Relaxed structures: AuCu3

In AuCu3, one Au atom in 8 was replaced by Cd or Hg. All runs used one cell of 32 atoms, in which the atoms and the lattice relaxed.

Cd substituting for Au in AuCu3 (Pm-3m), 1 in 8, relaxed in PBE (VASP):
{"group": "Pm-3m", "cell": {"a": 7.585}, "sites": [["Au", "1b", 0.5, 0.5, 0.5], ["Au", "3c", 0, 0.5, 0.5], ["Au", "3d", 0, 0, 0.5], ["Cd", "1a", 0, 0, 0], ["Cu", "12i", 0, 0.2519, 0.2519], ["Cu", "12j", 0.2504, 0.2504, 0.5]]}

Hg substituting for Au in AuCu3 (Pm-3m), 1 in 8, relaxed in PBE (VASP):
{"group": "Pm-3m", "cell": {"a": 7.59}, "sites": [["Au", "1b", 0.5, 0.5, 0.5], ["Au", "3c", 0, 0.5, 0.5], ["Au", "3d", 0, 0, 0.5], ["Cu", "12i", 0, 0.2526, 0.2526], ["Cu", "12j", 0.2503, 0.2503, 0.5], ["Hg", "1a", 0, 0, 0]]}
